Relaxed structures: Ti2N

In Ti2N, one N atom in 8 was replaced by C or O. All runs used one cell of 24 atoms, in which the atoms and the lattice relaxed.

C substituting for N in Ti2N (P42/mnm), 1 in 8, relaxed in r2SCAN (VASP):
{"group": "Immm", "cell": {"a": 7.001, "b": 7.003, "c": 12.166}, "sites": [["C", "2d", 0, 0.5, 0], ["N", "2b", 0, 0.5, 0.5], ["N", "4i", 0, 0, 0.1262], ["N", "4i", 0, 0, 0.3761], ["N", "4j", 0, 0.5, 0.251], ["Ti", "4g", 0, 0.2012, 0], ["Ti", "4h", 0, 0.2036, 0.5], ["Ti", "8l", 0, 0.203, 0.2507], ["Ti", "8m", 0.2032, 0.5, 0.3755], ["Ti", "8m", 0.2036, 0.5, 0.1275]]}

C substituting for N in Ti2N (P42/mnm), 1 in 8, relaxed in PBEsol (Quantum ESPRESSO):
{"group": "Immm", "cell": {"a": 6.946, "b": 6.946, "c": 12.065}, "sites": [["C", "2d", 0, 0.5, 0], ["N", "2b", 0, 0.5, 0.5], ["N", "4i", 0, 0, 0.1242], ["N", "4i", 0, 0, 0.3739], ["N", "4j", 0, 0.5, 0.2509], ["Ti", "4e", 0.2033, 0, 0], ["Ti", "4f", 0.2009, 0, 0.5], ["Ti", "8l", 0, 0.2963, 0.1274], ["Ti", "8l", 0, 0.2969, 0.3754], ["Ti", "8m", 0.203, 0, 0.2494]]}

O substituting for N in Ti2N (P42/mnm), 1 in 8, relaxed in r2SCAN (VASP):
{"group": "Immm", "cell": {"a": 6.993, "b": 6.994, "c": 12.094}, "sites": [["N", "2b", 0, 0.5, 0.5], ["N", "4i", 0, 0, 0.1241], ["N", "4i", 0, 0, 0.3741], ["N", "4j", 0, 0.5, 0.2499], ["O", "2d", 0, 0.5, 0], ["Ti", "4g", 0, 0.2022, 0], ["Ti", "4h", 0, 0.2023, 0.5], ["Ti", "8l", 0, 0.2031, 0.249], ["Ti", "8m", 0.2027, 0.5, 0.3746], ["Ti", "8m", 0.2057, 0.5, 0.1256]]}

O substituting for N in Ti2N (P42/mnm), 1 in 8, relaxed in PBEsol (Quantum ESPRESSO):
{"group": "Immm", "cell": {"a": 6.934, "b": 6.937, "c": 11.996}, "sites": [["N", "2b", 0, 0.5, 0.5], ["N", "4i", 0, 0, 0.1242], ["N", "4i", 0, 0, 0.3742], ["N", "4j", 0, 0.5, 0.2499], ["O", "2d", 0, 0.5, 0], ["Ti", "4g", 0, 0.202, 0], ["Ti", "4h", 0, 0.2024, 0.5], ["Ti", "8l", 0, 0.203, 0.2491], ["Ti", "8m", 0.2026, 0.5, 0.3747], ["Ti", "8m", 0.2053, 0.5, 0.1256]]}
